Hf3MoN4 (Imm2)

Hf3MoN4 was modelled from Hf3ZrN4 (Imm2; itself made from HfN by substitution) by replacing Zr by Mo.

We optimised the atoms and lattice with plane-wave r2SCAN in VASP, keeping the symmetry. For comparison we relaxed it with LDA (Quantum ESPRESSO) and the machine-learned potential PET-OMat-S.

Computing times, on virtual CPUs of a shared server
Method | k-points | One run
r2SCAN (VASP) | 13×13×13 | not given
r2SCAN (GPAW) | 13×13×13 | 40 min on 8 CPUs
LDA (Quantum ESPRESSO) | 13×13×13 | not given
TPSS (VASP) | 13×13×13 | not given
PET-OMat-S | n/a | under 1 s on 1 CPU
One run is the wall time to compute the 8-atom cell from scratch, at fixed geometry with those k-points, plus any analysis of its bands, orbitals and charges, which differs between methods.

The density of states is a broadened average over interpolated bands, and can be 20% or more from the value at the Fermi level itself.

Property | Method and value
Formation energy (eV/atom) | r2SCAN gives −1.552, LDA gives −1.766, PET-OMat-S gives −1.390
Volume per atom (Å³) | r2SCAN gives 11.11, LDA gives 10.71, PET-OMat-S gives 11.22
Bulk modulus (GPa) | PET-OMat-S gives 266
Density of states at E_F (states/eV per atom) | r2SCAN gives 0.34, LDA gives 0.34

It has no band gap in r2SCAN, and the states at the Fermi level are mainly Hf d and Mo d.

At 0 K, PET-OMat-S finds no imaginary vibration in a supercell of 32 atoms.

The crystal is orthorhombic (Imm2). Its primitive cell in POSCAR format:
Hf3MoN4
1.0
-3.0512 0 0
0 0 -5.2734
1.5256 -5.522 -2.6367
N Mo Hf
4 1 3
Direct
0.6224 0.3827 0.2449
0.8768 0.1184 0.7536
0.1232 0.872 0.2464
0.3776 0.6276 0.7551
0 0.6633 0
0.5 0.1675 0
0.7491 0.5851 0.4982
0.2509 0.0833 0.5018